Relaxed structures: ZnSiO3

The amount of N in ZnSiO3 was varied, by putting it in place of one O atom (site 4 of 4) in cells of 30, 20 and 10 atoms. In each cell the atoms and the lattice relaxed.

N substituting for O (site 4 of 4) in ZnSiO3 (Imm2), 5.56% N, spin-polarized, relaxed in r2SCAN:
{"group": "Imm2", "cell": {"a": 8.259, "b": 10.845, "c": 5.871}, "sites": [["N", "2b", 0, 0.5, 0.9777], ["O", "2b", 0, 0.5, 0.3764], ["O", "4c", 0.1646, 0, 0.4785], ["O", "4c", 0.166, 0, 0.8711], ["O", "4d", 0, 0.1075, 0.1769], ["O", "4d", 0, 0.1668, 0.6725], ["O", "8e", 0.1663, 0.3336, 0.1722], ["O", "8e", 0.169, 0.3919, 0.676], ["Si", "2a", 0, 0, 0.6751], ["Si", "2b", 0, 0.5, 0.6718], ["Si", "4c", 0.1664, 0, 0.1742], ["Si", "4c", 0.1676, 0.5, 0.1771], ["Zn", "4d", 0, 0.2549, 0.968], ["Zn", "8e", 0.1667, 0.2434, 0.4674]]}

N substituting for O (site 4 of 4) in ZnSiO3 (Imm2), 5.56% N, spin-polarized, relaxed in PBEsol:
{"group": "Imm2", "cell": {"a": 8.276, "b": 10.836, "c": 5.879}, "sites": [["N", "2b", 0, 0.5, 0.9778], ["O", "2b", 0, 0.5, 0.3767], ["O", "4c", 0.1645, 0, 0.4784], ["O", "4c", 0.1661, 0, 0.8708], ["O", "4d", 0, 0.1081, 0.1765], ["O", "4d", 0, 0.1676, 0.6726], ["O", "8e", 0.1668, 0.3328, 0.1727], ["O", "8e", 0.1692, 0.3915, 0.6763], ["Si", "2a", 0, 0, 0.6752], ["Si", "2b", 0, 0.5, 0.6733], ["Si", "4c", 0.1661, 0, 0.1739], ["Si", "4c", 0.167, 0.5, 0.1764], ["Zn", "4d", 0, 0.2561, 0.9673], ["Zn", "8e", 0.1666, 0.2437, 0.4672]]}

N substituting for O (site 4 of 4) in ZnSiO3 (Imm2), 8.33% N, spin-polarized, relaxed in r2SCAN:
20
Lattice="-0.0007 5.5166 -0.0003 2.1298 0 -5.4814 -6.1192 1.3799 0.7769" pbc="T T T"
O -1.209 1.365 -4.619
O -1.208 4.151 -4.618
Si -0.107 2.758 -4.217
Si -0.115 5.517 -4.199
O 0.976 1.366 -3.769
O 0.978 4.152 -3.769
Zn -3.212 2.757 -3.55
Zn -3.195 5.519 -3.552
N -0.759 2.758 -2.539
O -0.762 5.517 -2.533
O -2.856 1.382 -2.126
O -2.861 4.137 -2.127
Si -1.183 1.373 -1.448
Si -1.183 4.144 -1.448
Zn -4.397 1.378 -0.865
Zn -4.386 4.139 -0.852
O -1.607 2.758 -0.356
O -1.598 5.517 -0.381
O -5.606 2.76 -0.039
O -5.61 5.515 -0.041

N substituting for O (site 4 of 4) in ZnSiO3 (Imm2), 8.33% N, spin-polarized, relaxed in PBEsol:
20
Lattice="-0.0015 5.5293 -0.0006 2.1322 0 -5.4876 -6.1123 1.3839 0.7831" pbc="T T T"
O -1.208 1.368 -4.622
O -1.21 4.163 -4.625
Si -0.106 2.765 -4.214
Si -0.111 5.53 -4.204
O 0.986 1.368 -3.771
O 0.983 4.163 -3.771
Zn -3.191 5.532 -3.556
Zn -3.188 2.765 -3.547
N -0.756 2.765 -2.541
O -0.759 5.53 -2.535
O -2.859 1.381 -2.125
O -2.869 4.151 -2.126
Si -1.176 1.38 -1.45
Si -1.182 4.15 -1.453
Zn -4.387 1.382 -0.863
Zn -4.395 4.149 -0.857
O -1.605 2.765 -0.354
O -1.596 5.53 -0.382
O -5.59 2.763 -0.025
O -5.597 5.533 -0.031

N substituting for O (site 4 of 4) in ZnSiO3 (Imm2), 16.7% N, spin-polarized, relaxed in r2SCAN:
10
Lattice="0 2.7758 0 -2.1399 0 5.5074 3.9836 1.3879 4.7173" pbc="T T T"
Zn 0.783 1.388 1.159
O 1.123 2.776 2.585
Zn -0.408 2.776 3.866
O 2.376 1.388 4.363
O -1.622 1.388 4.688
O 0.639 2.776 5.578
Si 1.742 1.388 5.995
O 2.837 2.776 6.432
N 1.087 1.388 7.681
Si 0.662 2.776 8.776

N substituting for O (site 4 of 4) in ZnSiO3 (Imm2), 16.7% N, spin-polarized, relaxed in PBEsol:
10
Lattice="0 2.785 0 -2.1407 0 5.5096 3.9618 1.3925 4.71" pbc="T T T"
Zn 0.799 1.392 1.161
O 1.101 2.785 2.585
Zn -0.431 2.785 3.854
O 2.36 1.392 4.36
O -1.616 1.392 4.7
O 0.619 2.785 5.571
Si 1.725 1.392 5.995
O 2.827 2.785 6.429
N 1.072 1.392 7.676
Si 0.648 2.785 8.767
